Relaxed structures: Ca2CoTeO6

In Ca2CoTeO6, one Ca atom in 8 was replaced by Sr or In. All runs used one cell of 40 atoms, in which the atoms and the lattice relaxed.

Ca2CoTeO6 (P21/c), spin-polarized, relaxed in PBEsol:
{"group": "P2_1/c", "cell": {"a": 5.404, "b": 5.601, "c": 9.339, "beta": 124.78}, "sites": [["Ca", "4e", 0.2343, 0.0547, 0.7494], ["Co", "2a", 0, 0, 0], ["O", "4e", 0.1599, 0.1935, 0.4533], ["O", "4e", 0.2561, 0.7114, 0.448], ["O", "4e", 0.3508, 0.0335, 0.2544], ["Te", "2d", 0.5, 0, 0.5]]}

Sr substituting for Ca in Ca2CoTeO6 (P21/c), 1 in 8, spin-polarized, relaxed in PBEsol:
40
Lattice="5.4448 5.6156 0.0062 -5.4242 5.5955 -0.0057 -5.3807 -0.0097 7.694" pbc="T T T"
O -1.174 1.668 0.296
O -1.074 7.326 0.309
O -1.688 4.421 0.367
O 3.786 4.434 0.39
O -3.215 2.609 1.878
Sr -0.03 3.042 1.937
Ca -2.617 5.895 1.922
Ca 2.819 5.904 1.937
O -3.079 8.217 1.884
Ca -0.06 8.7 1.917
O -4.903 5.437 1.962
O 0.542 5.492 1.968
O -1.093 1.551 3.513
O -1.571 4.548 3.517
O -1.003 7.237 3.474
O -1.535 10.094 3.48
Co -2.704 2.798 3.859
Te -5.408 5.572 3.857
Te 0.036 5.622 3.86
Co -2.651 8.407 3.862
O -3.825 1.09 4.232
O -4.345 3.97 4.244
O -3.84 6.699 4.198
O -4.339 9.598 4.243
O -5.898 5.739 5.743
O -0.467 5.798 5.743
Ca -5.317 2.499 5.791
O -2.141 2.996 5.799
Ca -8.18 5.301 5.775
Ca -2.738 5.315 5.758
Ca -5.295 8.081 5.771
O -2.154 8.6 5.801
O -4.222 3.891 7.339
O -9.127 6.793 7.314
O -3.723 6.799 7.269
O -4.257 9.492 7.332
Co -5.363 5.602 7.692
Co 0.054 5.588 7.688
Te -8.05 8.398 7.676
Te -2.67 8.403 7.685

In substituting for Ca in Ca2CoTeO6 (P21/c), 1 in 8, spin-polarized, relaxed in r2SCAN:
40
Lattice="5.4186 5.6158 0.0116 -5.4134 5.611 -0.0162 -5.3511 -0.0055 7.7176" pbc="T T T"
Te -2.702 2.812 0.017
Co -5.402 5.613 -0.007
O -1.074 1.775 0.445
O 3.701 4.387 0.435
O -1.189 7.336 0.42
O -1.629 4.35 0.534
O -3.4 8.245 1.838
O -3.253 2.59 1.856
In -0.102 3.145 1.874
Ca 2.785 5.919 1.937
Ca -0.076 8.76 1.924
O 0.541 5.256 2.005
O -4.844 5.413 1.979
Ca -2.597 5.953 1.962
O -0.89 1.708 3.354
O -0.982 7.178 3.415
O -1.504 4.469 3.47
O -1.534 10.211 3.493
Co -2.685 2.806 3.847
Te -5.355 5.637 3.825
Te 0.037 5.584 3.883
Co -2.676 8.422 3.869
O -3.808 1.062 4.171
O -3.77 6.671 4.205
O -4.38 4.022 4.258
O -4.33 9.631 4.326
Ca -8.146 5.287 5.726
O -0.503 5.797 5.73
O -5.908 5.871 5.662
Ca -5.27 2.477 5.755
Ca -2.764 5.277 5.787
Ca -5.271 8.12 5.807
O -2.131 2.975 5.856
O -2.077 8.627 5.915
O -4.243 3.881 7.32
O -9.08 6.8 7.256
O -3.605 6.813 7.323
O -4.183 9.498 7.372
Te -2.679 2.795 7.705
Co -5.358 5.636 7.698

In substituting for Ca in Ca2CoTeO6 (P21/c), 1 in 8, spin-polarized, relaxed in PBEsol:
40
Lattice="5.383 5.5942 0.0218 -5.3975 5.6083 -0.0242 -5.3126 0.0054 7.6687" pbc="T T T"
Te -2.702 2.811 0.008
Co -5.382 5.616 -0.008
O -1.037 1.76 0.44
O 3.708 4.404 0.433
O -1.163 7.313 0.415
O -1.612 4.389 0.483
O -3.239 2.59 1.883
In -0.1 3.132 1.878
O 0.538 5.255 1.948
O -4.827 5.405 1.925
Ca -2.585 5.943 1.935
Ca 2.78 5.901 1.937
O -3.377 8.232 1.872
Ca -0.092 8.736 1.917
O -0.927 1.725 3.359
O -1.528 4.456 3.426
O -1.007 7.195 3.406
O -1.569 10.153 3.476
Co -2.676 2.81 3.82
Te -5.333 5.628 3.807
Te 0.035 5.578 3.859
Co -2.681 8.407 3.852
O -3.746 1.073 4.15
O -4.325 4 4.234
O -3.722 6.688 4.19
O -4.301 9.589 4.281
Ca -5.242 2.483 5.718
Ca -8.116 5.292 5.697
O -0.493 5.79 5.737
O -5.882 5.864 5.682
O -2.117 2.988 5.784
Ca -2.745 5.28 5.76
Ca -5.261 8.117 5.764
O -2.087 8.601 5.827
O -9.062 6.78 7.217
O -4.239 3.894 7.269
O -3.627 6.766 7.297
O -4.208 9.493 7.317
Co -5.32 5.625 7.648
Te -2.653 2.801 7.661
